Relaxed structures: TiSi5C6

The amount of B in TiSi5C6 was varied, by putting it in place of one C atom (site 1 of 6) in cells of 36 and 12 atoms. In each cell the atoms and the lattice relaxed.

TiSi5C6 (P3m1), relaxed in LDA (CP2K):
{"group": "P3m1", "cell": {"a": 3.087, "c": 15.231}, "sites": [["C", "1a", 0, 0, 0.1155], ["C", "1a", 0, 0, 0.6274], ["C", "1b", "1/3", "2/3", 0.3013], ["C", "1b", "1/3", "2/3", 0.9541], ["C", "1c", "2/3", "1/3", 0.4634], ["C", "1c", "2/3", "1/3", 0.7906], ["Si", "1a", 0, 0, 0.5034], ["Si", "1a", 0, 0, 0.9946], ["Si", "1b", "1/3", "2/3", 0.8305], ["Si", "1c", "2/3", "1/3", 0.3391], ["Si", "1c", "2/3", "1/3", 0.6671], ["Ti", "1b", "1/3", "2/3", 0.1667]]}

B substituting for C (site 1 of 6) in TiSi5C6 (P3m1), 5.56% B, spin-polarized, relaxed in PBE (GPAW):
{"group": "P31m", "cell": {"a": 5.433, "c": 15.62}, "sites": [["B", "1a", 0, 0, 0.1144], ["C", "1a", 0, 0, 0.6274], ["C", "2b", "1/3", "2/3", 0.1131], ["C", "2b", "1/3", "2/3", 0.6274], ["C", "3c", 0, 0.3347, 0.3043], ["C", "3c", 0, 0.3358, 0.9509], ["C", "3c", 0, 0.667, 0.4651], ["C", "3c", 0, 0.6672, 0.789], ["Si", "1a", 0, 0, 0.5048], ["Si", "1a", 0, 0, 0.9887], ["Si", "2b", "1/3", "2/3", 0.5046], ["Si", "2b", "1/3", "2/3", 0.9924], ["Si", "3c", 0, 0.3343, 0.8286], ["Si", "3c", 0, 0.6668, 0.6667], ["Si", "3c", 0, 0.6673, 0.342], ["Ti", "3c", 0, 0.3473, 0.1705]]}

B substituting for C (site 1 of 6) in TiSi5C6 (P3m1), 16.7% B, spin-polarized, relaxed in PBE (GPAW):
12
Lattice="1.5638 -2.7085 0 -3.1275 0 0 0 0 -15.9864" pbc="T T T"
Si 0 0 -15.715
C -1.564 -0.903 -15.08
Si -1.564 -0.903 -13.173
C 0 -1.806 -12.55
Si 0 -1.806 -10.644
C 0 0 -10.023
Si 0 0 -8.111
C 0 -1.806 -7.486
Si 0 -1.806 -5.569
C -1.564 -0.903 -4.974
Ti -1.564 -0.903 -2.896
B 0 0 -1.748

B substituting for C (site 1 of 6) in TiSi5C6 (P3m1), 16.7% B, spin-polarized, relaxed in LDA (CP2K):
12
Lattice="1.5386 -2.665 0 -3.0772 0 0 0 0 -15.7249" pbc="T T T"
Si 0 0 -15.462
C -1.539 -0.888 -14.836
Si -1.539 -0.888 -12.959
C 0 -1.777 -12.345
Si 0 -1.777 -10.469
C 0 0 -9.857
Si 0 0 -7.974
C 0 -1.777 -7.358
Si 0 -1.777 -5.47
C -1.539 -0.888 -4.892
Ti -1.539 -0.888 -2.851
B 0 0 -1.729
